Computed properties of Ti2SiGe (Pmc21)

Ti2SiGe was modelled from TiSi (Pnma) by making a 1 + 1 superlattice of Si and Ge (010) planes.

VASP relaxed the cell in r2SCAN, with PBE PAW potentials (Si, Ti_sv, Ge_d), a 500 eV cutoff, Gaussian smearing of 0.1 eV. That geometry also served for optB86b-vdW (VASP). A copy was also relaxed with the machine-learned potential MACE-MPA-0.

Computing times, on virtual CPUs of a shared Intel Xeon server
Method | k-points | One run
r2SCAN (VASP) | 10×8×6 | not given
r2SCAN (GPAW) | 10×8×6 | 4 min on 8 CPUs
optB86b-vdW (VASP) | 10×8×6 | not given
MGGAC (VASP) | 10×8×6 | not given
SCAN (VASP) | 10×8×6 | not given
MACE-MPA-0 | n/a | under 1 s on 1 CPU
PBEsol+DMFT (w2dynamics) | 10×8×6 | not given
One run is the wall time to compute the 8-atom cell from scratch, at fixed geometry with those k-points, plus any analysis of its bands, orbitals and charges, which differs between methods. DMFT's k-points and times are for primitive cells, which can have fewer atoms, and one run covers its bands and all the iterations of its loop.

The density of states is a broadened average over interpolated bands, and can be 20% or more from the value at the Fermi level itself.

The crystal is orthorhombic (Pmc21). Its primitive cell in POSCAR format:
Ti2SiGe
1.0
0 0 3.6807
5.0519 0 0
0 6.6024 0
Ge Si Ti
2 2 4
Direct
0.25 0.3483 0.9537
0.25 0.1517 0.4537
0.75 0.6517 0.0474
0.75 0.8483 0.5474
0.25 0.8657 0.8231
0.75 0.1257 0.1758
0.75 0.3743 0.6758
0.25 0.6343 0.3231

Property | Method and value
Formation energy (eV/atom) | r2SCAN gives −0.705, MACE-MPA-0 gives −0.665
Volume per atom (Å³) | r2SCAN gives 15.35, MACE-MPA-0 gives 15.37
Bulk modulus (GPa) | MACE-MPA-0 gives 145
Density of states within 0.4 eV of E_F (states/eV per atom) | r2SCAN gives 0.38, optB86b-vdW gives 0.43

It has no band gap in r2SCAN, and the states at the Fermi level are mainly Ti d. Dynamical mean-field theory (PBEsol+DMFT in w2dynamics; U = 3.7 eV and J = 0.57 eV on Ti d) describes the paramagnet at 600 K. Such results depend on U and J. The paramagnet is a Fermi liquid. It has a mass enhancement of 1.1 and no large unscreened d moment.

At 0 K, MACE-MPA-0 finds no imaginary vibration in a supercell of 64 atoms.